SnC2N4 (Pn-3m)

This crystal was derived from SiC2N4 (Pn-3m) by replacing Si by Sn.

How was it computed?
HSE06: hybrid DFT (VASP), gave the structure
r2SCAN: meta-GGA DFT (VASP), relaxed for itself
MACE-MPA-0: machine-learned potential, relaxed for itself

Computing times, on virtual CPUs of a shared Intel Xeon server
Method | k-points | One run
HSE06 (VASP) | 3×3×3 | 5.8 min on 6 CPUs
r2SCAN (VASP) | 4×4×4 | 2.5 min on 2 CPUs
r2SCAN+rVV10 (VASP) | 4×4×4 | 3.4 min on 4 CPUs
SCAN+rVV10 (VASP) | 4×4×4 | 94 s on 6 CPUs
B1WC (VASP) | 3×3×3 | 1.7 min on 16 CPUs
HSE06+BSE (VASP) | 3×3×3 | 15 min on 16 CPUs
MACE-MPA-0 | n/a | under 1 s on 1 CPU
One run is the wall time to compute the 14-atom cell from scratch, at fixed geometry with those k-points, plus any analysis of its bands, orbitals and charges, which differs between methods. Semilocal runs correct the energies, forces and stresses of HSE06 (VASP) and B1WC (VASP) for a coarse k-mesh, and a single run's time leaves them out. The time of a method with +BSE in its name includes its semilocal bands and screening, but not the run whose gap it borrows.

A machine-learned potential finds that this structure, once disturbed, distorts and gains at least 55 meV per atom. The formation energy's elemental references include diamond-cubic C. The HSE06 k-mesh is coarse, which can put its gap about 0.05 eV off.

Where are the atoms?
The crystal is cubic (Pn-3m). Its primitive cell in fractional coordinates:
a, b, c = 7.274, 7.274, 7.274 Å; α, β, γ = 90°, 90°, 90°
C 0.75 0.75 0.75
C 0.75 0.25 0.25
C 0.25 0.25 0.75
C 0.25 0.75 0.25
N 0.8454 0.8454 0.8454
N 0.6546 0.6546 0.6546
N 0.6546 0.3454 0.3454
N 0.8454 0.1546 0.1546
N 0.1546 0.1546 0.8454
N 0.3454 0.3454 0.6546
N 0.3454 0.6546 0.3454
N 0.1546 0.8454 0.1546
Sn 0 0 0
Sn 0.5 0.5 0.5

Sn has 4 N at 1.95 Å.

What does the calculation predict?
Property | HSE06 | r2SCAN | MACE-MPA-0
Band gap (eV) | 5.18 | 4.22 | n/a
Formation energy (eV/atom) | 0.340 | 0.301 | 0.208
Volume per atom (Å³) | 27.50 | 27.71 | 29.55
Harmonic-mean electron mass (m_e) | n/a | 1.148 | n/a
Highest TO phonon at Γ (cm⁻¹) | n/a | n/a | 2321

In HSE06 the gap is direct; the valence edge is mainly N p; the conduction edge is mainly N s and Sn s. Excitons were added by the Bethe-Salpeter equation (HSE06+BSE, in VASP), on PBEsol bands moved rigidly to the gap of HSE06. In tests, such excitons' binding energies lay up to 35% above those of published calculations. The ions are held still. In a polar crystal their screening weakens the real binding, at times severalfold if it is well under 1 eV. The equation's k-mesh and limited bands can put its refractive index 5% off, or 10% near the absorption edge. HSE06's gap is often 1 to 3 eV too narrow in a wide-gap crystal, and about 1 eV in a thin film, which puts the excitons too low by as much, and an index up to 15% too high. In HSE06+BSE, the lowest direct exciton's binding energy is 1.77 eV, the lowest bright exciton's energy is 4.01 eV and the mean refractive index at 589 nm is 1.73. The binding energy counts from the smallest direct gap, and that exciton is dark or weak.

What is known of its stability?
At 0 K, PBEsol in the program GPAW finds it unstable, with imaginary vibration at the zone centre (down to 144i cm⁻¹). In HSE06 it is unstable against its elements.